Pb3STeSe (Cmcm)

This crystal was derived from Pb3SSe2 (I4/mmm; itself made from PbSe by substitution) by replacing 50% of the Se by Te in an ordered pattern.

We optimised the atoms and lattice with plane-wave HSE06 in our DFT code, keeping the symmetry. We then ran the hybrid DD-r2SCANH+SOC (our DFT code) on the result. For comparison we relaxed it with r2SCAN (our DFT code).

Computing times, on virtual CPUs of a shared AMD EPYC server
Method | k-points | One run
HSE06 (our DFT code) | 5×5×5 | 57 s on 8 CPUs
HSE06 (VASP) | 3×3×3 | not given
r2SCAN (our DFT code) | 5×5×5 | 1.8 min on 1 CPU
TASK (VASP) | 5×5×5 | not given
TPSS (VASP) | 5×5×5 | not given
DD-r2SCANH+SOC (our DFT code) | 3×3×3 | 1.8 min on 12 CPUs
G0W0@r2SCAN (VASP) | 2×2×2 | not given
evGW0@r2SCAN (VASP) | 2×2×2 | not given
One run is the wall time to compute the 12-atom cell from scratch, at fixed geometry with those k-points, plus any analysis of its bands, orbitals and charges, which differs between methods. One run of DD-r2SCANH+SOC (our DFT code) leaves out the run for its permittivity. Semilocal runs correct the energies, forces and stresses of HSE06 (VASP) for a coarse k-mesh, and a single run's time leaves them out.

A machine-learned potential finds that this structure, once disturbed, distorts and gains at least 7 meV per atom. The formation energy's elemental references include the S8 molecule. DD-r2SCANH is a dielectric-dependent global hybrid on r2SCAN, whose share of exact exchange is 1/ε∞. By the cell's electronic permittivity in r2SCAN, 1/ε∞ is 5.4%.

The crystal is orthorhombic (Cmcm). Its primitive cell in fractional coordinates:
a, b, c = 6.249, 6.255, 9.825 Å; α, β, γ = 108.56°, 90°, 90°
S 0 0.9975 0.9951
S 0.5 0.5025 0.0049
Te 0.5 0.1683 0.3366
Te 0 0.3317 0.6634
Se 0 0.6672 0.3344
Se 0.5 0.8328 0.6656
Pb 0.5 0.3458 0.6917
Pb 0 0.8349 0.6697
Pb 0 0.1542 0.3083
Pb 0.5 0.6651 0.3303
Pb 0 0.5049 0.0098
Pb 0.5 0.9951 0.9902

Band gap (eV): HSE06 gives 0.67, r2SCAN gives 0.55, DD-r2SCANH+SOC gives 0.10
Formation energy (eV/atom): HSE06 gives −0.505, r2SCAN gives −0.584
Volume per atom (Å³): HSE06 gives 30.34, r2SCAN gives 30.47
Harmonic-mean electron mass (m_e): r2SCAN gives 0.174

In HSE06 the gap is direct in this ordered cell. The self-consistent evGW0@r2SCAN in the program VASP gives a band gap of 0.62 eV. TASK in the program VASP disagrees on the band gap, giving 1.24 eV.

The polar vibrations of monochalcogenides of Ge, Sn or Pb are sensitive to the pseudopotential, the basis and, with a narrow gap or none, the k-mesh. Under one functional, two programs can differ on them by tens of cm⁻¹, and even on whether the cell is stable, so a difference between methods needn't come from the functional. At 0 K, PBEsol in our DFT code finds it unstable, with imaginary vibration at the zone centre (down to 54i cm⁻¹).